Computed properties of TiAlCo4 (F-43m)

TiAlCo4 was built from TiTaCo4 (F-43m; itself made from TiCo2 by substitution) by replacing Ta by Al.

Method
VASP relaxed the cell in PBE, with PBE PAW potentials (Al, Ti_sv, Co), a 450 eV cutoff, Gaussian smearing of 0.1 eV. That geometry also served for all-electron LDA (FLEUR). A copy was also relaxed with the machine-learned potential MACE-MPA-0.

Computing times, on virtual CPUs of a shared server
Method | k-points | One run
PBE (VASP) | 9×9×9 | not given
LDA (FLEUR) | 9×9×9 | 14 min on 2 CPUs
MACE-MPA-0 | n/a | under 1 s on 1 CPU
One run is the wall time to compute the 6-atom cell from scratch, at fixed geometry with those k-points, plus any analysis of its bands, orbitals and charges, which differs between methods.

The density of states is a broadened average over interpolated bands, and can be 20% or more from the value at the Fermi level itself. Bulk TiAlCo4 was computed with parallel spins. At its relaxed geometry under PBE, the lower of two antiparallel starts ends within 15 meV per magnetic atom, so the true order is left open.

Structure
data_TiAlCo4
_symmetry_space_group_name_H-M 'F-43m'
_symmetry_Int_Tables_number 216
_cell_length_a 6.619
_cell_length_b 6.619
_cell_length_c 6.619
_cell_angle_alpha 90
_cell_angle_beta 90
_cell_angle_gamma 90
loop_
_atom_site_label
_atom_site_fract_x
_atom_site_fract_y
_atom_site_fract_z
Ti1 0.25 0.25 0.25
Co1 0.1254 0.1254 0.6254
Al1 0 0 0

Stability
At 0 K, MACE-MPA-0 finds a vibration that is very soft or unstable.

Properties
Formation energy (eV/atom): PBE gives −0.303, MACE-MPA-0 gives −0.310
Spin moment per atom (μB): PBE gives 0.50, LDA gives 0.00
Volume per atom (Å³): PBE gives 12.08, MACE-MPA-0 gives 12.15
Bulk modulus (GPa): MACE-MPA-0 gives 193
Density of states at E_F (states/eV per atom): PBE gives 1.30, LDA gives 1.23

It has no band gap in PBE, and the states at the Fermi level are mainly Co d.